Relaxed structures: Hf2TaAu

One point defect at a time was put into Hf2TaAu: Ta-on-Hf antisite; Ta vacancy; Au-on-Ta antisite. The perfect cell has 32 atoms. Its lattice was held, and the atoms relaxed.

Hf2TaAu (P4/mmm), relaxed in r2SCAN:
{"group": "P4/mmm", "cell": {"a": 3.291, "c": 7.268}, "sites": [["Au", "1d", 0.5, 0.5, 0.5], ["Hf", "2g", 0, 0, 0.2485], ["Ta", "1c", 0.5, 0.5, 0]]}

A neutral Ta-on-Hf antisite in Hf2TaAu (P4/mmm), 32-atom cell, relaxed in r2SCAN:
{"group": "I4mm", "cell": {"a": 9.307, "c": 14.536}, "sites": [["Au", "8d", 0, 0.243, 0.2479], ["Au", "8d", 0, 0.249, 0.7506], ["Hf", "2a", 0, 0, 0.376], ["Hf", "2a", 0, 0, 0.6252], ["Hf", "2a", 0, 0, 0.8792], ["Hf", "4b", 0, 0.5, 0.1263], ["Hf", "4b", 0, 0.5, 0.375], ["Hf", "8c", 0.2492, 0.2492, 0.125], ["Hf", "8c", 0.2493, 0.2493, 0.376], ["Ta", "2a", 0, 0, 0.1124], ["Ta", "8d", 0, 0.2496, 0.5009], ["Ta", "8d", 0, 0.2506, 0.0008]]}

A neutral Ta-on-Hf antisite in Hf2TaAu (P4/mmm), 32-atom cell, relaxed in PBEsol (doubtful: it relaxed to a cell whose proportions differ from the given one's by over 8%):
{"group": "I4mm", "cell": {"a": 9.464, "c": 13.621}, "sites": [["Au", "8d", 0, 0.245, 0.2487], ["Au", "8d", 0, 0.2493, 0.7503], ["Hf", "2a", 0, 0, 0.3758], ["Hf", "2a", 0, 0, 0.623], ["Hf", "2a", 0, 0, 0.8784], ["Hf", "4b", 0, 0.5, 0.1243], ["Hf", "4b", 0, 0.5, 0.3771], ["Hf", "8c", 0.2496, 0.2496, 0.3774], ["Hf", "8c", 0.2498, 0.2498, 0.1234], ["Ta", "2a", 0, 0, 0.1136], ["Ta", "8d", 0, 0.2477, 0.0014], ["Ta", "8d", 0, 0.2497, 0.5004]]}

A neutral Ta vacancy in Hf2TaAu (P4/mmm), 32-atom cell, relaxed in r2SCAN:
{"group": "I4/mmm", "cell": {"a": 9.307, "c": 14.536}, "sites": [["Au", "4d", 0, 0.5, 0.25], ["Au", "4e", 0, 0, 0.2407], ["Au", "8f", 0.25, 0.25, 0.25], ["Hf", "16n", 0, 0.2442, 0.1127], ["Hf", "16n", 0, 0.2508, 0.3678], ["Ta", "2b", 0, 0, 0.5], ["Ta", "4c", 0, 0.5, 0], ["Ta", "8h", 0.2338, 0.2338, 0.5]]}

A neutral Ta vacancy in Hf2TaAu (P4/mmm), 32-atom cell, relaxed in PBEsol (doubtful: it relaxed to a cell whose proportions differ from the given one's by over 8%):
{"group": "I4/mmm", "cell": {"a": 9.464, "c": 13.621}, "sites": [["Au", "4d", 0, 0.5, 0.25], ["Au", "4e", 0, 0, 0.2503], ["Au", "8f", 0.25, 0.25, 0.25], ["Hf", "16n", 0, 0.2419, 0.1163], ["Hf", "16n", 0, 0.2517, 0.3739], ["Ta", "2b", 0, 0, 0.5], ["Ta", "4c", 0, 0.5, 0], ["Ta", "8h", 0.2437, 0.2437, 0.5]]}

A neutral Au-on-Ta antisite in Hf2TaAu (P4/mmm), 32-atom cell, relaxed in r2SCAN:
{"group": "I4/mmm", "cell": {"a": 9.307, "c": 14.536}, "sites": [["Au", "2a", 0, 0, 0], ["Au", "4d", 0, 0.5, 0.25], ["Au", "4e", 0, 0, 0.2556], ["Au", "8f", 0.25, 0.25, 0.25], ["Hf", "16n", 0, 0.2483, 0.1235], ["Hf", "16n", 0, 0.2501, 0.3763], ["Ta", "2b", 0, 0, 0.5], ["Ta", "4c", 0, 0.5, 0], ["Ta", "8h", 0.2489, 0.2489, 0.5]]}

A neutral Au-on-Ta antisite in Hf2TaAu (P4/mmm), 32-atom cell, relaxed in PBEsol (doubtful: it relaxed to a cell whose proportions differ from the given one's by over 8%):
{"group": "I4/mmm", "cell": {"a": 9.464, "c": 13.621}, "sites": [["Au", "2a", 0, 0, 0], ["Au", "4d", 0, 0.5, 0.25], ["Au", "4e", 0, 0, 0.2548], ["Au", "8f", 0.25, 0.25, 0.25], ["Hf", "16n", 0, 0.2494, 0.1233], ["Hf", "16n", 0, 0.2501, 0.377], ["Ta", "2b", 0, 0, 0.5], ["Ta", "4c", 0, 0.5, 0], ["Ta", "8h", 0.2485, 0.2485, 0.5]]}
